Computed properties of TiRuIr2O8 (Imm2)

This crystal was derived from RuIrO4 (I41md) by replacing 50% of the Ru by Ti in an ordered pattern.

How was it computed?
Our DFT code relaxed the cell in r2SCAN, with our DFT code's soft PAW datasets, plane waves to 500 eV, Gaussian smearing of 0.1 eV. A copy was also relaxed with the hybrid HSE06 (our DFT code) and the machine-learned potential MACE-MPA-0.

Computing times, on virtual CPUs of a shared AMD EPYC server
Method | k-points | One run
r2SCAN (our DFT code) | 7×7×7 | 84 s on 1 CPU
r2SCAN+D3(BJ) (our DFT code) | 7×7×7 | 60 s on 1 CPU
MS-PBEl (VASP) | 7×7×7 | not given
HSE06 (our DFT code) | 7×7×7 | 98 s on 6 CPUs
MACE-MPA-0 | n/a | under 1 s on 1 CPU
One run is the wall time to compute the 12-atom cell from scratch, at fixed geometry with those k-points, plus any analysis of its bands, orbitals and charges, which differs between methods.

HSE06 tends to make a metal's bands too wide and its moments too large, so a GGA is often nearer to measurement. The density of states is a broadened average over interpolated bands, and can be 20% or more from the value at the Fermi level itself.

Where are the atoms?
The crystal is orthorhombic (Imm2). Its primitive cell in fractional coordinates:
a, b, c = 5.483, 5.483, 5.483 Å; α, β, γ = 108.8°, 108.26°, 111.37°
O 0.6981 0.5038 0.1944
O 0.2501 0.5559 0.3058
O 0.3094 0.5038 0.8056
O 0.2501 0.9444 0.6942
O 0.1912 0.9945 0.1967
O 0.7494 0.0554 0.3059
O 0.7978 0.9945 0.8033
O 0.7494 0.4435 0.6941
Ti 0.7468 0.7468 0
Ru 0.4998 0.9998 0.5
Ir 0.2471 0.2471 0
Ir 0.9986 0.4986 0.5

What does the calculation predict?
Method | Formation energy (eV/atom) | Volume per atom (Å³) | Bulk modulus (GPa) | Density of states within 0.4 eV of E_F (states/eV per atom)
r2SCAN | −1.553 | 10.56 | 279 | 0.45
HSE06 | −1.375 | 10.41 | n/a | 0.25
MACE-MPA-0 | −1.497 | 10.99 | 242 | n/a

It has no band gap in r2SCAN, and the states at the Fermi level are mainly O p, Ir d and Ru d. It has none in HSE06 either. PBEsol+DMFT in the program w2dynamics has no result, as it moved more charge than its fixed density allows.

What is known of its stability?
At 0 K, PBEsol in our DFT code finds no imaginary vibration at the zone centre. Its r2SCAN energy of mixing from RuIrO4 and TiIrO4 in the I41md structure is +18 meV/atom.